Relaxed structures: Ca2SnGe

Films of Ca2SnGe with (010) faces were cut to different thicknesses. Each has the bulk's composition, and bare surfaces. Indices refer to the conventional cell of the ordered crystal (Amm2). The in-plane lattice was held at the bulk's, and all atoms relaxed.

The (010) surface of Ca2SnGe (Amm2), 4.6 Å film, relaxed in r2SCAN (VASP):
8
Lattice="11.1758 0 0 0 4.1875 0 0 0 15.3204" pbc="T T F"
Ca 3.315 0 5.716
Ge 5.209 2.094 6.42
Ca 8.272 2.094 6.73
Sn 11.143 0 7.093
Sn 5.555 0 8.227
Ca 2.684 2.094 8.591
Ge 10.797 2.094 8.9
Ca 8.903 0 9.604

The (010) surface of Ca2SnGe (Amm2), 4.6 Å film, relaxed in PBEsol (GPAW):
8
Lattice="11.1309 0 0 0 4.1471 0 0 0 15.3204" pbc="T T F"
Ca 3.272 0 5.747
Ge 5.195 2.074 6.402
Ca 8.247 2.074 6.735
Sn 11.114 0 7.116
Sn 5.548 0 8.204
Ca 2.681 2.074 8.586
Ge 10.76 2.074 8.919
Ca 8.838 0 9.573

The (010) surface of Ca2SnGe (Amm2), 7.0 Å film, relaxed in r2SCAN (VASP):
12
Lattice="11.1758 0 0 0 4.1875 0 0 0 17.6407" pbc="T T F"
Sn 0.761 0 6.304
Ca 7.328 2.094 6.522
Ca 3.952 0 6.673
Ge 10.317 2.094 6.691
Sn 6.491 0 8.82
Ca 9.694 0 8.82
Ca 1.519 2.094 8.82
Ge 4.635 2.094 8.82
Ca 3.952 0 10.968
Ge 10.317 2.094 10.95
Ca 7.328 2.094 11.118
Sn 0.761 0 11.336

The (010) surface of Ca2SnGe (Amm2), 7.0 Å film, relaxed in PBEsol (GPAW):
12
Lattice="11.1309 0 0 0 4.1471 0 0 0 17.6407" pbc="T T F"
Sn 0.769 0 6.329
Ca 7.302 2.074 6.58
Ca 3.93 0 6.72
Ge 10.275 2.074 6.712
Sn 6.479 0 8.82
Ca 9.644 0 8.82
Ca 1.518 2.074 8.82
Ge 4.593 2.074 8.82
Ca 3.93 0 10.921
Ge 10.275 2.074 10.929
Ca 7.302 2.074 11.06
Sn 0.769 0 11.311

The (010) surface of Ca2SnGe (Amm2), 9.3 Å film, relaxed in r2SCAN (VASP):
16
Lattice="11.1758 0 0 0 4.1875 0 0 0 19.9611" pbc="T T F"
Ca 7.35 2.094 6.302
Sn 0.719 0 6.392
Ca 3.98 0 6.446
Ge 10.309 2.094 6.836
Sn 6.47 0 8.628
Ge 4.658 2.094 8.626
Ca 1.54 2.094 8.894
Ca 9.679 0 8.988
Ca 4.091 0 10.973
Ca 7.127 2.094 11.067
Sn 0.882 0 11.333
Ge 10.246 2.094 11.335
Ge 4.721 2.094 13.125
Ca 9.567 0 13.515
Sn 6.307 0 13.569
Ca 1.762 2.094 13.659

The (010) surface of Ca2SnGe (Amm2), 9.3 Å film, relaxed in PBEsol (GPAW):
16
Lattice="11.1309 0 0 0 4.1471 0 0 0 19.9611" pbc="T T F"
Sn 0.724 0 6.427
Ca 7.318 2.074 6.396
Ca 3.95 0 6.537
Ge 10.263 2.074 6.871
Sn 6.46 0 8.665
Ge 4.632 2.074 8.659
Ca 1.546 2.074 8.905
Ca 9.631 0 9.002
Ca 4.065 0 10.959
Ca 7.111 2.074 11.056
Sn 0.894 0 11.296
Ge 10.197 2.074 11.302
Ge 4.698 2.074 13.09
Ca 9.516 0 13.424
Sn 6.29 0 13.534
Ca 1.753 2.074 13.565
